Relaxed structures: PdPtGeSi

In PdPtGeSi, every Pd atom was replaced by Co or Ni. Each began in the structure of PdPtGeSi, and the atoms and the lattice relaxed within its symmetry.

PdPtGeSi (Pm), relaxed in PBE (VASP):
{"group": "Pm", "cell": {"a": 5.763, "b": 3.602, "c": 6.157, "beta": 90.03}, "sites": [["Ge", "1a", 0.5655, 0, 0.9199], ["Ge", "1b", 0.4343, 0.5, 0.4199], ["Pd", "1a", 0.2372, 0, 0.195], ["Pd", "1a", 0.7603, 0, 0.304], ["Pt", "1b", 0.2403, 0.5, 0.8105], ["Pt", "1b", 0.7632, 0.5, 0.6875], ["Si", "1a", 0.0653, 0, 0.5844], ["Si", "1b", 0.9338, 0.5, 0.0789]]}

CoPtGeSi (Pm), relaxed in PBE (VASP):
{"group": "Pm", "cell": {"a": 5.42, "b": 3.456, "c": 6.065, "beta": 90.74}, "sites": [["Co", "1a", 0.2354, 0, 0.7964], ["Co", "1a", 0.756, 0, 0.7034], ["Ge", "1a", 0.5712, 0, 0.0547], ["Ge", "1b", 0.436, 0.5, 0.6062], ["Pt", "1b", 0.2389, 0.5, 0.1883], ["Pt", "1b", 0.7529, 0.5, 0.3198], ["Si", "1a", 0.0656, 0, 0.4417], ["Si", "1b", 0.9439, 0.5, 0.8895]]}

NiPtGeSi (Pm), relaxed in PBE (VASP):
{"group": "Pm", "cell": {"a": 5.554, "b": 3.512, "c": 5.957, "beta": 90.44}, "sites": [["Ge", "1a", 0.5691, 0, 0.0596], ["Ge", "1b", 0.4352, 0.5, 0.6067], ["Ni", "1a", 0.2275, 0, 0.8017], ["Ni", "1a", 0.7627, 0, 0.6977], ["Pt", "1b", 0.2408, 0.5, 0.184], ["Pt", "1b", 0.7578, 0.5, 0.322], ["Si", "1a", 0.0685, 0, 0.4319], ["Si", "1b", 0.9384, 0.5, 0.8965]]}

CoPtGeSi (Pm), held on the lattice of PdPtGeSi, spin-polarized, relaxed in PBE (VASP):
{"group": "Pm", "cell": {"a": 5.763, "b": 3.602, "c": 6.157, "beta": 90.03}, "sites": [["Co", "1a", 0.2407, 0, 0.2096], ["Co", "1a", 0.77, 0, 0.2897], ["Ge", "1a", 0.5647, 0, 0.9389], ["Ge", "1b", 0.438, 0.5, 0.3958], ["Pt", "1b", 0.2276, 0.5, 0.8132], ["Pt", "1b", 0.7493, 0.5, 0.677], ["Si", "1a", 0.0599, 0, 0.5645], ["Si", "1b", 0.9498, 0.5, 0.1114]]}
